Relaxed structures: Si2N2O

Biaxial strain was applied to Si2N2O in the (001) plane. Positive strain is tensile. The atoms and the rest of the lattice relaxed, so that the only stress is the imposed one.

Si2N2O (Cmc21), -0.8% biaxial strain in the (001) plane, relaxed in PBEsol (VASP):
{"group": "Cmc2_1", "cell": {"a": 8.859, "b": 5.477, "c": 4.877}, "sites": [["N", "8b", 0.2159, 0.1247, 0.8833], ["O", "4a", 0, 0.2198, 0.2839], ["Si", "8b", 0.1765, 0.1521, 0.2284]]}

Si2N2O (Cmc21), -1.6% biaxial strain in the (001) plane, relaxed in PBEsol (VASP):
{"group": "Cmc2_1", "cell": {"a": 8.788, "b": 5.432, "c": 4.883}, "sites": [["N", "8b", 0.2127, 0.1255, 0.8824], ["O", "4a", 0, 0.2298, 0.287], ["Si", "8b", 0.176, 0.1537, 0.2278]]}

Si2N2O (Cmc21), -2.4% biaxial strain in the (001) plane, other dimensions held, relaxed in PBEsol (VASP):
{"group": "Cmc2_1", "cell": {"a": 8.716, "b": 5.388, "c": 4.868}, "sites": [["N", "8b", 0.2088, 0.1268, 0.8805], ["O", "4a", 0, 0.2412, 0.2917], ["Si", "8b", 0.1751, 0.1557, 0.2273]]}
